Relaxed structures: CdHg2Te3

A uniaxial stress strained CdHg2Te3 along [100]. Positive strain is tensile. Indices refer to the conventional cell of the ordered crystal (C2). The atoms and the rest of the lattice relaxed, so that the only stress is the imposed one.

CdHg2Te3 (C2), relaxed in PBE (our DFT code):
{"group": "C2", "cell": {"a": 7.904, "b": 4.937, "c": 10.555, "beta": 94.74}, "sites": [["Cd", "2b", 0, 0.3786, 0.5], ["Hg", "4c", 0.153, 0.8449, 0.1675], ["Te", "2a", 0, 0.4844, 0], ["Te", "4c", 0.2399, 0.7236, 0.6571]]}

CdHg2Te3 (C2), relaxed in LDA (CP2K):
{"group": "C2", "cell": {"a": 7.694, "b": 4.459, "c": 10.2, "beta": 91.89}, "sites": [["Cd", "2b", 0, 0.3889, 0.5], ["Hg", "4c", 0.18, 0.8207, 0.1644], ["Te", "2a", 0, 0.4365, 0], ["Te", "4c", 0.2256, 0.7666, 0.6638]]}

CdHg2Te3 (C2), -1.5% uniaxial strain along [100], relaxed in PBE (our DFT code):
{"group": "C2", "cell": {"a": 7.785, "b": 5.003, "c": 10.598, "beta": 95.02}, "sites": [["Cd", "2b", 0, 0.3752, 0.5], ["Hg", "4c", 0.1506, 0.8478, 0.1678], ["Te", "2a", 0, 0.4892, 0], ["Te", "4c", 0.2389, 0.72, 0.6573]]}

CdHg2Te3 (C2), -1.5% uniaxial strain along [100], relaxed in LDA (CP2K) (doubtful: it relaxed to a cell whose proportions differ from the given one's by over 8%):
{"group": "C2", "cell": {"a": 7.574, "b": 4.476, "c": 10.261, "beta": 92.04}, "sites": [["Cd", "2b", 0, 0.3864, 0.5], ["Hg", "4c", 0.1783, 0.8221, 0.1652], ["Te", "2a", 0, 0.437, 0], ["Te", "4c", 0.2239, 0.7662, 0.6642]]}

CdHg2Te3 (C2), +1.5% uniaxial strain along [100], relaxed in PBE (our DFT code):
{"group": "C2", "cell": {"a": 8.022, "b": 4.886, "c": 10.512, "beta": 94.52}, "sites": [["Cd", "2b", 0, 0.3818, 0.5], ["Hg", "4c", 0.1547, 0.8425, 0.1672], ["Te", "2a", 0, 0.4807, 0], ["Te", "4c", 0.241, 0.7262, 0.6569]]}

CdHg2Te3 (C2), +1.5% uniaxial strain along [100], relaxed in LDA (CP2K):
{"group": "C2", "cell": {"a": 7.806, "b": 4.446, "c": 10.149, "beta": 91.79}, "sites": [["Cd", "2b", 0, 0.3916, 0.5], ["Hg", "4c", 0.1812, 0.8196, 0.1636], ["Te", "2a", 0, 0.4362, 0], ["Te", "4c", 0.2274, 0.7665, 0.6633]]}

CdHg2Te3 (C2), +3% uniaxial strain along [100], relaxed in PBE (our DFT code):
{"group": "C2", "cell": {"a": 8.141, "b": 4.848, "c": 10.468, "beta": 94.37}, "sites": [["Cd", "2b", 0, 0.3846, 0.5], ["Hg", "4c", 0.1556, 0.8406, 0.1671], ["Te", "2a", 0, 0.4779, 0], ["Te", "4c", 0.2422, 0.7282, 0.6566]]}

CdHg2Te3 (C2), +3% uniaxial strain along [100], relaxed in r2SCAN (our DFT code):
{"group": "C2", "cell": {"a": 8.053, "b": 4.747, "c": 10.429, "beta": 94.1}, "sites": [["Cd", "2b", 0, 0.3881, 0.5], ["Hg", "4c", 0.155, 0.8385, 0.167], ["Te", "2a", 0, 0.4738, 0], ["Te", "4c", 0.2416, 0.7306, 0.6581]]}

CdHg2Te3 (C2), +3% uniaxial strain along [100], relaxed in LDA (CP2K):
{"group": "C2", "cell": {"a": 7.922, "b": 4.435, "c": 10.095, "beta": 91.72}, "sites": [["Cd", "2b", 0, 0.3943, 0.5], ["Hg", "4c", 0.1823, 0.8185, 0.1627], ["Te", "2a", 0, 0.4358, 0], ["Te", "4c", 0.2291, 0.7664, 0.6629]]}

CdHg2Te3 (C2), +3% uniaxial strain along [100], other dimensions held, relaxed in PBE (our DFT code):
{"group": "C2", "cell": {"a": 8.141, "b": 4.937, "c": 10.558, "beta": 94.88}, "sites": [["Cd", "2b", 0, 0.3787, 0.5], ["Hg", "4c", 0.1499, 0.8463, 0.1681], ["Te", "2a", 0, 0.4888, 0], ["Te", "4c", 0.2437, 0.72, 0.6549]]}

CdHg2Te3 (C2), +3% uniaxial strain along [100], other dimensions held, relaxed in LDA (CP2K):
{"group": "C2", "cell": {"a": 7.921, "b": 4.459, "c": 10.206, "beta": 92.04}, "sites": [["Cd", "2b", 0, 0.3966, 0.5], ["Hg", "4c", 0.182, 0.8189, 0.163], ["Te", "2a", 0, 0.4399, 0], ["Te", "4c", 0.2312, 0.7628, 0.6626]]}
